Computed properties of HfZrTaVTe8 (P2/m)

This crystal was built from HfZrTa2Te8 (P2/m; itself made from ZrTaTe4 by substitution) by replacing 50% of the Ta by V in an ordered pattern.

How was it computed?
PBE+D3(BJ): plane-wave DFT (VASP), gave the structure
LAK: meta-GGA DFT (VASP), at the PBE+D3(BJ) geometry
LDA: plane-wave DFT (Quantum ESPRESSO), at the PBE+D3(BJ) geometry

Computing times, on virtual CPUs of a shared server
Method | k-points | One run
PBE+D3(BJ) (VASP) | 5×9×3 | not given
LDA (Quantum ESPRESSO) | 5×9×3 | 14 min on 8 CPUs
LAK (VASP) | 5×9×3 | not given
One run is the wall time to compute the 12-atom cell from scratch, at fixed geometry with those k-points, plus any analysis of its bands, orbitals and charges, which differs between methods.

The density of states is a broadened average over interpolated bands, and can be 20% or more from the value at the Fermi level itself. The spins were started parallel, and another order may lie lower.

What does the calculation predict?
Formation energy (eV/atom): PBE+D3(BJ) gives −0.563
Spin moment per atom (μB): PBE+D3(BJ) gives 0.14, LAK gives 0.17, LDA gives 0.00
Volume per atom (Å³): PBE+D3(BJ) gives 26.52
Density of states within 0.4 eV of E_F (states/eV per atom): PBE+D3(BJ) gives 0.48, LAK gives 0.34, LDA gives 0.58

It has no band gap in PBE+D3(BJ), and the states at the Fermi level are mainly V d and Te p.

Where are the atoms?
The crystal is monoclinic (P2/m). Its primitive cell in fractional coordinates:
a, b, c = 6.521, 3.763, 12.967 Å; α, β, γ = 90°, 89.86°, 90°
Zr 0.5 0.5 0.5
Te 0.3279 0 0.8665
Te 0.3317 0 0.3556
Te 0.1644 0.5 0.6427
Te 0.1602 0.5 0.1295
Te 0.8398 0.5 0.8705
Te 0.8356 0.5 0.3573
Te 0.6683 0 0.6444
Te 0.6721 0 0.1335
Hf 0 0 0.5
V 0 0 0
Ta 0.5 0.5 0